Tetragonal Sr2Fe2O5 from first principles

Sr2Fe2O5 was modelled from Sr2Co2O5 (P4/mmm) by replacing Co by Fe.

How was it computed?
We optimised the atoms and lattice with plane-wave PBE in Quantum ESPRESSO, keeping the symmetry. We then ran the hybrid HSE06 (VASP) on the result. For comparison we relaxed it with the machine-learned potential SevenNet-l3i5.

Computing times, on virtual CPUs of a shared server
Method | k-points | One run
PBE (Quantum ESPRESSO) | 6×6×8 | 3.2 min on 8 CPUs
HSE06 (VASP) | 3×3×5 | not given
SevenNet-l3i5 | n/a | 1 s on 1 CPU
One run is the wall time to compute the 9-atom cell from scratch, at fixed geometry with those k-points, plus any analysis of its bands, orbitals and charges, which differs between methods.

The density of states is a broadened average over interpolated bands, and can be 20% or more from the value at the Fermi level itself. PBE often misses the gap of magnetic compounds like this one. The spins were started parallel, and another order may lie lower.

Where are the atoms?
The crystal is tetragonal (P4/mmm). Its primitive cell in fractional coordinates:
a, b, c = 5.555, 5.555, 3.727 Å; α, β, γ = 90°, 90°, 90°
O 0.7352 0.2648 0.5
O 0.2648 0.7352 0.5
O 0 0 0
O 0.7352 0.7352 0.5
O 0.2648 0.2648 0.5
Fe 0 0 0.5
Fe 0.5 0.5 0.5
Sr 0.5 0 0
Sr 0 0.5 0

What is known of its stability?
At 0 K, SevenNet-l3i5 finds it unstable, with imaginary vibration in a supercell of 72 atoms (down to 37i cm⁻¹).

What does the calculation predict?
Property | Method and value
Formation energy (eV/atom) | PBE gives −2.029
Spin moment per atom (μB) | PBE gives 0.82, HSE06 gives 0.89
Volume per atom (Å³) | PBE gives 12.78, SevenNet-l3i5 gives 13.28
Bulk modulus (GPa) | SevenNet-l3i5 gives 114
Density of states at E_F (states/eV per atom) | PBE gives 0.32

It has no band gap in PBE.